Relaxed structures: PtNi3

In PtNi3, every Ni atom was replaced by Mn, Fe or Cu. Each began in the structure of PtNi3, and the atoms and the lattice relaxed within its symmetry.

PtMn3 (Pm-3m), held on the lattice of PtNi3, spin-polarized, relaxed in PBEsol (Quantum ESPRESSO):
{"group": "Pm-3m", "cell": {"a": 3.6}, "sites": [["Mn", "3c", 0, 0.5, 0.5], ["Pt", "1a", 0, 0, 0]]}
